AuAg2Sn4 (C2/m)

The starting structure is a calculated one from the Alexandria database (agm005883965).

Our DFT code relaxed the cell in r2SCAN, with our DFT code's soft PAW datasets, plane waves to 500 eV, Gaussian smearing of 0.1 eV. A copy was also relaxed with PBEsol (our DFT code) and the machine-learned potential PET-OMat-S.

Computing times, on virtual CPUs of a shared AMD EPYC server
Method | k-points | One run
r2SCAN (our DFT code) | 9×9×6 | 3.1 min on 1 CPU
r2SCAN (VASP) | 9×9×6 | not given
PBEsol (our DFT code) | 9×9×6 | 1.8 min on 1 CPU
SCAN (VASP) | 9×9×6 | not given
HSE06 (our DFT code) | 7×7×5 | 2.7 min on 6 CPUs
HSE12s (our DFT code) | 7×7×5 | 3.2 min on 6 CPUs
PET-OMat-S | n/a | under 1 s on 1 CPU
One run is the wall time to compute the 7-atom cell from scratch, at fixed geometry with those k-points, plus any analysis of its bands, orbitals and charges, which differs between methods.

The density of states is a broadened average over interpolated bands, and can be 20% or more from the value at the Fermi level itself.

Monoclinic, C2/m (No. 12), with a = 13.235 Å, b = 4.432 Å, c = 5.845 Å, β = 106.8°
Ag 4i (0.2172, 0, 0.344)
Sn 4i (0.8229, 0, 0.171), 4i (0.5578, 0, 0.315)
Au 2a (0, 0, 0)

At 0 K, PBEsol finds no imaginary vibration at the zone centre, though PET-OMat-S finds a vibration that is very soft or unstable. In r2SCAN it is unstable against its elements.

Property | r2SCAN | PBEsol | PET-OMat-S
Formation energy (eV/atom) | 0.027 | −0.085 | −0.056
Volume per atom (Å³) | 23.45 | 22.75 | 24.18
Bulk modulus (GPa) | n/a | 76 | 56
Density of states at E_F (states/eV per atom) | 0.38 | 0.39 | n/a
Highest phonon at Γ (cm⁻¹) | n/a | 148 | 138

It has no band gap in r2SCAN. It has none in HSE06 or HSE12s either.